Ca2FeO2F2 (I4/mmm)

This crystal was modelled from Sr2CuO2F2 (I4/mmm) by replacing Cu by Fe, then replacing Sr by Ca.

How was it computed?
Structure relaxed by r2SCAN in our DFT code. Also run on that structure: PBEsol+SOC (VASP). Relaxed separately: PBEsol (our DFT code).

Computing times, on virtual CPUs of a shared AMD EPYC server
Method | k-points | One run
r2SCAN (our DFT code) | 9×9×9 | 58 s on 1 CPU
PBEsol (our DFT code) | 9×9×9 | 38 s on 1 CPU
PBEsol+SOC (VASP) | 9×9×9 | not given
r2SCAN+rVV10 (our DFT code) | 9×9×9 | 28 s on 1 CPU
r2SCAN-L (VASP) | 9×9×9 | not given
HSE06 (our DFT code) | 7×7×7 | 32 s on 6 CPUs
HSE03 (our DFT code) | 7×7×7 | 36 s on 6 CPUs
One run is the wall time to compute the 7-atom cell from scratch, at fixed geometry with those k-points, plus any analysis of its bands, orbitals and charges, which differs between methods.

r2SCAN tends to overstate a metal's moments. r2SCAN often misses the gap of magnetic compounds like this one. The density of states is a broadened average over interpolated bands, and can be 20% or more from the value at the Fermi level itself. Bulk Ca2FeO2F2 was computed with parallel spins. At its relaxed geometry under PBEsol, the lower of two antiparallel starts ends within 15 meV per magnetic atom, so the true order is left open. That test may not hold for r2SCAN, which finds much larger moments.

Where are the atoms?
data_Ca2FeO2F2
_symmetry_space_group_name_H-M 'I4/mmm'
_symmetry_Int_Tables_number 139
_cell_length_a 3.884
_cell_length_b 3.884
_cell_length_c 11.854
_cell_angle_alpha 90
_cell_angle_beta 90
_cell_angle_gamma 90
loop_
_atom_site_label
_atom_site_fract_x
_atom_site_fract_y
_atom_site_fract_z
O1 0 0.5 0
F1 0 0.5 0.25
Fe1 0 0 0
Ca1 0 0 0.3625

What is known of its stability?
At 0 K, r2SCAN finds no imaginary vibration at the zone centre, though the machine-learned potential PET-OMat-S finds it unstable, with imaginary vibration in a supercell of 56 atoms (down to 108i cm⁻¹).

What does the calculation predict?
Formation energy (eV/atom): r2SCAN gives −3.077
Spin moment per atom (μB): r2SCAN gives 0.52, PBEsol gives 0.38, PBEsol+SOC gives 0.45
Volume per atom (Å³): r2SCAN gives 12.77
Density of states at E_F (states/eV per atom): r2SCAN gives 0.16, PBEsol gives 0.32, PBEsol+SOC gives 0.32

It has no band gap in r2SCAN, and the states at the Fermi level are mainly Fe d. PBEsol+DMFT in the program w2dynamics has no result, as its Monte Carlo chains stayed in different states.